Monoclinic TiVPt2Se8 from first principles

TiVPt2Se8 was built from ZrVPt2Se8 (P2/m; itself made from PtSe2 by substitution) by replacing Zr by Ti.

We optimised the atoms and lattice with plane-wave r2SCAN+rVV10 in our DFT code, keeping the symmetry. We then ran the hybrid HSE06 (our DFT code) on the result. For comparison we relaxed it with rVV10 (our DFT code).

Computing times, on virtual CPUs of a shared AMD EPYC server
Method | k-points | One run
r2SCAN+rVV10 (our DFT code) | 5×8×3 | 2 min on 2 CPUs
r2SCAN+rVV10 (VASP) | 5×8×3 | not given
rVV10 (our DFT code) | 5×8×3 | 92 s on 2 CPUs
HSE06 (our DFT code) | 5×8×3 | 2 min on 16 CPUs
PBEsol+DMFT (w2dynamics) | 10×6×4 | not given
One run is the wall time to compute the 12-atom cell from scratch, at fixed geometry with those k-points, plus any analysis of its bands, orbitals and charges, which differs between methods. DMFT's k-points and times are for primitive cells, which can have fewer atoms, and one run covers its bands and all the iterations of its loop.

A machine-learned potential finds that this structure, once disturbed, distorts and gains at least 34 meV per atom. r2SCAN+rVV10 tends to overstate a metal's moments. HSE06 tends to make a metal's bands too wide and its moments too large, so a GGA is often nearer to measurement. The density of states is a broadened average over interpolated bands, and can be 20% or more from the value at the Fermi level itself. Bulk TiVPt2Se8 was computed with parallel spins. At its relaxed geometry under rVV10, the lower of two antiparallel starts ends within 15 meV per magnetic atom, so the true order is left open.

The crystal is monoclinic, P2/m (No. 10), with a = 6.210 Å, b = 3.607 Å, c = 11.563 Å, β = 91.0°. Its sites are V 1c (0, 0, 1/2); Se 2n (0.169, 1/2, 0.6233), 2n (0.163, 1/2, 0.1258), 2m (0.334, 0, 0.3772), 2m (0.672, 0, 0.1286); Ti 1e (1/2, 1/2, 0); Pt 1a (0, 0, 0), 1h (1/2, 1/2, 1/2).

Property | Method and value
Formation energy (eV/atom) | r2SCAN+rVV10 gives −0.685, rVV10 gives −0.529
Spin moment per atom (μB) | r2SCAN+rVV10 gives 0.10, HSE06 gives 0.10, rVV10 gives 0.10
Volume per atom (Å³) | r2SCAN+rVV10 gives 21.58, rVV10 gives 22.21
Density of states within 0.4 eV of E_F (states/eV per atom) | r2SCAN+rVV10 gives 0.37, HSE06 gives 0.24, rVV10 gives 0.52

It has no band gap in r2SCAN+rVV10, and the states at the Fermi level are mainly Se p and V d. It has none in HSE06 either. Dynamical mean-field theory (PBEsol+DMFT in w2dynamics; U = 3.7 eV and J = 0.57 eV on Ti d; U = 4.9 eV and J = 0.64 eV on V d; a static U of 3 eV on Se p) describes the paramagnet at 600 K. Such results depend on U and J, and some true Mott insulators stay metals. The paramagnet is a metal whose quasiparticles are damped, so its mass enhancement is rough. It has a mass enhancement of 2.3 and unscreened d moments of up to 1.3 μB.